Relaxed structures: Pb4S2SeTe

In Pb4S2SeTe, a fraction x of the Pb atoms was replaced by Mg. Every composition used one cell of 16 atoms with 8 of these sites, and the atoms and the lattice relaxed.

Pb4S2SeTe (P4mm), relaxed in PBEsol (VASP):
{"group": "P4mm", "cell": {"a": 4.322, "c": 12.244}, "sites": [["Pb", "1a", 0, 0, 0.0133], ["Pb", "1a", 0, 0, 0.4878], ["Pb", "1b", 0.5, 0.5, 0.249], ["Pb", "1b", 0.5, 0.5, 0.73], ["S", "1a", 0, 0, 0.2562], ["S", "1b", 0.5, 0.5, 0.4976], ["Se", "1b", 0.5, 0.5, 0.0083], ["Te", "1a", 0, 0, 0.7578]]}

MgPb3S2SeTe (I4mm), unstable to distortion according to a learned potential, relaxed in PBEsol (VASP):
{"group": "I4mm", "cell": {"a": 5.953, "c": 24.454}, "sites": [["Mg", "2a", 0, 0, 0.3568], ["Mg", "2a", 0, 0, 0.6282], ["Pb", "2a", 0, 0, 0.1239], ["Pb", "2a", 0, 0, 0.8532], ["Pb", "4b", 0, 0.5, 0.0103], ["Pb", "4b", 0, 0.5, 0.242], ["S", "2a", 0, 0, 0.2554], ["S", "2a", 0, 0, 0.7325], ["S", "4b", 0, 0.5, 0.1292], ["Se", "2a", 0, 0, 0.0051], ["Se", "2a", 0, 0, 0.5216], ["Te", "4b", 0, 0.5, 0.3802]]}

Mg5Pb3S4Se2Te2 (I4mm), unstable to distortion according to a learned potential, relaxed in PBEsol (VASP):
{"group": "I4mm", "cell": {"a": 5.807, "c": 22.599}, "sites": [["Mg", "2a", 0, 0, 0.3693], ["Mg", "4b", 0, 0.5, 0.0077], ["Mg", "4b", 0, 0.5, 0.2442], ["Pb", "2a", 0, 0, 0.1303], ["Pb", "2a", 0, 0, 0.6246], ["Pb", "2a", 0, 0, 0.8711], ["S", "2a", 0, 0, 0.2558], ["S", "2a", 0, 0, 0.7466], ["S", "4b", 0, 0.5, 0.1275], ["Se", "2a", 0, 0, 0.0025], ["Se", "2a", 0, 0, 0.4928], ["Te", "4b", 0, 0.5, 0.3742]]}

Mg7PbS4Se2Te2 (I4mm), relaxed in PBEsol (VASP):
{"group": "I4mm", "cell": {"a": 5.591, "c": 21.956}, "sites": [["Mg", "2a", 0, 0, 0.1284], ["Mg", "2a", 0, 0, 0.3606], ["Mg", "2a", 0, 0, 0.8734], ["Mg", "4b", 0, 0.5, 0.0094], ["Mg", "4b", 0, 0.5, 0.2437], ["Pb", "2a", 0, 0, 0.6264], ["S", "2a", 0, 0, 0.243], ["S", "2a", 0, 0, 0.7559], ["S", "4b", 0, 0.5, 0.1277], ["Se", "2a", 0, 0, 0.0075], ["Se", "2a", 0, 0, 0.4928], ["Te", "4b", 0, 0.5, 0.3752]]}

Mg4S2SeTe (P4mm), relaxed in r2SCAN (VASP):
{"group": "P4mm", "cell": {"a": 3.866, "c": 11.138}, "sites": [["Mg", "1a", 0, 0, 0.2557], ["Mg", "1a", 0, 0, 0.7114], ["Mg", "1b", 0.5, 0.5, 0.0292], ["Mg", "1b", 0.5, 0.5, 0.4833], ["S", "1a", 0, 0, 0.487], ["S", "1b", 0.5, 0.5, 0.2604], ["Se", "1a", 0, 0, 0.0195], ["Te", "1b", 0.5, 0.5, 0.7536]]}

Mg4S2SeTe (P4mm), relaxed in PBEsol (VASP):
{"group": "P4mm", "cell": {"a": 3.858, "c": 10.988}, "sites": [["Mg", "1a", 0, 0, 0.0274], ["Mg", "1a", 0, 0, 0.4852], ["Mg", "1b", 0.5, 0.5, 0.2547], ["Mg", "1b", 0.5, 0.5, 0.7171], ["S", "1a", 0, 0, 0.259], ["S", "1b", 0.5, 0.5, 0.488], ["Se", "1b", 0.5, 0.5, 0.0138], ["Te", "1a", 0, 0, 0.7549]]}
